Sr2HgPAs (Cmc21)

This crystal was derived from Sr2ZnPAs (Cmc21) by replacing Zn by Hg.

We optimised the atoms and lattice with plane-wave PBEsol in VASP, keeping the symmetry. We then ran the hybrid HSE06 (VASP) on the result. For comparison we relaxed it with the machine-learned potential SevenNet-0.

Computing times, on virtual CPUs of a shared AMD EPYC server
Method | k-points | One run
PBEsol (VASP) | 7×4×7 | 2.3 min on 2 CPUs
r2SCAN (VASP) | 7×4×7 | 3 min on 12 CPUs
mBEEF (VASP) | 7×4×7 | 4.2 min on 8 CPUs
HSE06 (VASP) | 4×2×4 | 9.8 min on 16 CPUs
LC-ωPBE (VASP) | 4×2×4 | 6.9 min on 16 CPUs
SevenNet-0 | n/a | under 1 s on 1 CPU
One run is the wall time to compute the 10-atom cell from scratch, at fixed geometry with those k-points, plus any analysis of its bands, orbitals and charges, which differs between methods.

Spin-orbit coupling is left out of the properties listed below, though the crystal holds Hg. The formation energy's elemental references include orthorhombic P.

Band gap (eV): PBEsol gives 0.21, HSE06 gives 0.91
Formation energy (eV/atom): PBEsol gives −0.905, SevenNet-0 gives −0.846
Volume per atom (Å³): PBEsol gives 27.07, SevenNet-0 gives 29.04
Bulk modulus (GPa): PBEsol gives 47, SevenNet-0 gives 32
Shear modulus (GPa): PBEsol gives 28, SevenNet-0 gives 16
Debye temperature from elasticity (K): PBEsol gives 239, SevenNet-0 gives 182

The PBEsol gap is so narrow that the bands may be crossed or inverted. LC-ωPBE typically makes a semiconductor's gap 4.5 eV too wide. The hybrid LC-ωPBE in the program VASP disagrees on the band gap, giving 5.17 eV.

At 0 K, PBEsol finds no imaginary vibration at the zone centre.

data_Sr2HgPAs
_symmetry_space_group_name_H-M 'Cmc21'
_symmetry_Int_Tables_number 36
_cell_length_a 4.359
_cell_length_b 16.394
_cell_length_c 7.576
_cell_angle_alpha 90
_cell_angle_beta 90
_cell_angle_gamma 90
loop_
_atom_site_label
_atom_site_fract_x
_atom_site_fract_y
_atom_site_fract_z
P1 0 0.1749 0.2588
Hg1 0 0.5976 0.3473
As1 0 0.4328 0.2157
Sr1 0 0.0354 0.009
Sr2 0 0.2078 0.6502